Relaxed structures: Cu2ZnGeS4

In Cu2ZnGeS4, one Cu atom in 10 was replaced by Co or Ni. All runs used one cell of 40 atoms, in which the atoms and the lattice relaxed.

Cu2ZnGeS4 (I-42m), relaxed in SOGGA (VASP):
{"group": "I-42m", "cell": {"a": 5.236, "c": 10.487}, "sites": [["Cu", "4d", 0, 0.5, 0.25], ["Ge", "2b", 0, 0, 0.5], ["S", "8i", 0.2436, 0.2436, 0.6286], ["Zn", "2a", 0, 0, 0]]}

Co substituting for Cu in Cu2ZnGeS4 (I-42m), 1 in 10, spin-polarized, relaxed in r2SCAN (our DFT code) (doubtful: the run may have ended in a false, metastable or unconverged electronic or spin state):
{"group": "I-4", "cell": {"a": 11.788, "c": 10.661}, "sites": [["Co", "2a", 0, 0, 0], ["Cu", "2b", 0, 0, 0.5], ["Cu", "8g", 0.0997, 0.7022, 0.0001], ["Cu", "8g", 0.0997, 0.6987, 0.4992], ["Ge", "2d", 0, 0.5, 0.75], ["Ge", "8g", 0.0995, 0.1994, 0.2517], ["S", "8g", 0.0454, 0.851, 0.1227], ["S", "8g", 0.0482, 0.3543, 0.8765], ["S", "8g", 0.0529, 0.3466, 0.3777], ["S", "8g", 0.0541, 0.8507, 0.6219], ["S", "8g", 0.2441, 0.2484, 0.1235], ["Zn", "2c", 0, 0.5, 0.25], ["Zn", "8g", 0.1003, 0.2005, 0.7488]]}

Co substituting for Cu in Cu2ZnGeS4 (I-42m), 1 in 10, spin-polarized, relaxed in PBEsol (our DFT code):
{"group": "I-4", "cell": {"a": 11.728, "c": 10.56}, "sites": [["Co", "2a", 0, 0, 0], ["Cu", "2b", 0, 0, 0.5], ["Cu", "8g", 0.0989, 0.6986, 0.4991], ["Cu", "8g", 0.0999, 0.7035, 0.9999], ["Ge", "2d", 0, 0.5, 0.75], ["Ge", "8g", 0.0994, 0.1993, 0.2512], ["S", "8g", 0.0462, 0.8536, 0.1186], ["S", "8g", 0.0484, 0.3532, 0.8787], ["S", "8g", 0.0528, 0.8503, 0.6203], ["S", "8g", 0.0533, 0.348, 0.3795], ["S", "8g", 0.2456, 0.2497, 0.1218], ["Zn", "2c", 0, 0.5, 0.25], ["Zn", "8g", 0.1, 0.2002, 0.7496]]}

Co substituting for Cu in Cu2ZnGeS4 (I-42m), 1 in 10, spin-polarized, relaxed in SOGGA (VASP):
{"group": "I-4", "cell": {"a": 11.674, "c": 10.522}, "sites": [["Co", "2a", 0, 0, 0], ["Cu", "2b", 0, 0, 0.5], ["Cu", "8g", 0.099, 0.6984, 0.499], ["Cu", "8g", 0.0997, 0.7038, 0.0001], ["Ge", "2d", 0, 0.5, 0.75], ["Ge", "8g", 0.0991, 0.1991, 0.2513], ["S", "8g", 0.0459, 0.8538, 0.119], ["S", "8g", 0.0483, 0.3534, 0.8784], ["S", "8g", 0.0531, 0.8503, 0.6204], ["S", "8g", 0.0536, 0.3478, 0.3794], ["S", "8g", 0.245, 0.2494, 0.122], ["Zn", "2c", 0, 0.5, 0.25], ["Zn", "8g", 0.1003, 0.2001, 0.7494]]}

Co substituting for Cu in Cu2ZnGeS4 (I-42m), 1 in 10, spin-polarized, relaxed in r2SCAN+rVV10 (our DFT code) (doubtful: the run may have ended in a false, metastable or unconverged electronic or spin state):
{"group": "I-4", "cell": {"a": 11.741, "c": 10.618}, "sites": [["Co", "2a", 0, 0, 0], ["Cu", "2b", 0, 0, 0.5], ["Cu", "8g", 0.0996, 0.7024, 0.0002], ["Cu", "8g", 0.0997, 0.6987, 0.4991], ["Ge", "2d", 0, 0.5, 0.75], ["Ge", "8g", 0.0995, 0.1994, 0.2518], ["S", "8g", 0.0456, 0.8512, 0.1225], ["S", "8g", 0.0482, 0.3541, 0.8767], ["S", "8g", 0.0529, 0.3468, 0.3779], ["S", "8g", 0.0539, 0.8506, 0.6216], ["S", "8g", 0.2442, 0.2484, 0.1233], ["Zn", "2c", 0, 0.5, 0.25], ["Zn", "8g", 0.1004, 0.2005, 0.7487]]}

Co substituting for Cu in Cu2ZnGeS4 (I-42m), 1 in 10, spin-polarized, relaxed in HSE06 (our DFT code):
{"group": "I-4", "cell": {"a": 11.875, "c": 10.735}, "sites": [["Co", "2a", 0, 0, 0], ["Cu", "2b", 0, 0, 0.5], ["Cu", "8g", 0.0996, 0.6998, 0.5001], ["Cu", "8g", 0.1, 0.701, 0.9989], ["Ge", "2d", 0, 0.5, 0.75], ["Ge", "8g", 0.1004, 0.2009, 0.2502], ["S", "8g", 0.0442, 0.8488, 0.1244], ["S", "8g", 0.048, 0.3562, 0.8745], ["S", "8g", 0.0525, 0.3448, 0.3753], ["S", "8g", 0.0563, 0.852, 0.6254], ["S", "8g", 0.2446, 0.2489, 0.1255], ["Zn", "2c", 0, 0.5, 0.25], ["Zn", "8g", 0.0991, 0.2002, 0.7499]]}

Ni substituting for Cu in Cu2ZnGeS4 (I-42m), 1 in 10, spin-polarized, relaxed in r2SCAN (our DFT code) (doubtful: the run may have ended in a false, metastable or unconverged electronic or spin state):
{"group": "I-4", "cell": {"a": 11.784, "c": 10.642}, "sites": [["Cu", "2b", 0, 0, 0.5], ["Cu", "8g", 0.0992, 0.699, 0.4993], ["Cu", "8g", 0.0996, 0.7031, 0.0007], ["Ge", "2d", 0, 0.5, 0.75], ["Ge", "8g", 0.0996, 0.1997, 0.2503], ["Ni", "2a", 0, 0, 0], ["S", "8g", 0.0447, 0.8524, 0.1215], ["S", "8g", 0.0481, 0.3544, 0.8769], ["S", "8g", 0.0531, 0.3462, 0.3773], ["S", "8g", 0.0545, 0.851, 0.6225], ["S", "8g", 0.245, 0.249, 0.1233], ["Zn", "2c", 0, 0.5, 0.25], ["Zn", "8g", 0.0998, 0.1998, 0.7499]]}

Ni substituting for Cu in Cu2ZnGeS4 (I-42m), 1 in 10, spin-polarized, relaxed in PBEsol (our DFT code):
{"group": "I-4", "cell": {"a": 11.722, "c": 10.544}, "sites": [["Cu", "2b", 0, 0, 0.5], ["Cu", "8g", 0.099, 0.699, 0.4994], ["Cu", "8g", 0.0997, 0.7034, 0.0005], ["Ge", "2d", 0, 0.5, 0.75], ["Ge", "8g", 0.099, 0.1996, 0.25], ["Ni", "2a", 0, 0, 0], ["S", "8g", 0.0457, 0.8536, 0.1186], ["S", "8g", 0.0484, 0.3532, 0.8788], ["S", "8g", 0.0531, 0.3475, 0.3793], ["S", "8g", 0.0534, 0.8507, 0.6209], ["S", "8g", 0.2459, 0.2496, 0.1216], ["Zn", "2c", 0, 0.5, 0.25], ["Zn", "8g", 0.1001, 0.1993, 0.7501]]}

Ni substituting for Cu in Cu2ZnGeS4 (I-42m), 1 in 10, spin-polarized, relaxed in SOGGA (VASP):
{"group": "I-4", "cell": {"a": 11.677, "c": 10.503}, "sites": [["Cu", "2b", 0, 0, 0.5], ["Cu", "8g", 0.099, 0.6989, 0.4994], ["Cu", "8g", 0.0997, 0.7034, 0.0006], ["Ge", "2d", 0, 0.5, 0.75], ["Ge", "8g", 0.099, 0.1995, 0.25], ["Ni", "2a", 0, 0, 0], ["S", "8g", 0.0454, 0.8536, 0.1188], ["S", "8g", 0.0483, 0.3534, 0.8786], ["S", "8g", 0.0532, 0.3472, 0.3791], ["S", "8g", 0.0536, 0.8507, 0.6211], ["S", "8g", 0.2457, 0.2495, 0.1217], ["Zn", "2c", 0, 0.5, 0.25], ["Zn", "8g", 0.1002, 0.1993, 0.7502]]}

Ni substituting for Cu in Cu2ZnGeS4 (I-42m), 1 in 10, spin-polarized, relaxed in r2SCAN+rVV10 (our DFT code) (doubtful: the run may have ended in a false, metastable or unconverged electronic or spin state):
{"group": "I-4", "cell": {"a": 11.737, "c": 10.598}, "sites": [["Cu", "2b", 0, 0, 0.5], ["Cu", "8g", 0.0992, 0.6989, 0.4992], ["Cu", "8g", 0.0995, 0.7033, 0.0008], ["Ge", "2d", 0, 0.5, 0.75], ["Ge", "8g", 0.0996, 0.1997, 0.2504], ["Ni", "2a", 0, 0, 0], ["S", "8g", 0.0449, 0.8526, 0.1214], ["S", "8g", 0.0481, 0.3541, 0.8771], ["S", "8g", 0.0532, 0.3465, 0.3776], ["S", "8g", 0.0544, 0.8509, 0.6222], ["S", "8g", 0.2451, 0.249, 0.1231], ["Zn", "2c", 0, 0.5, 0.25], ["Zn", "8g", 0.0999, 0.1998, 0.7497]]}
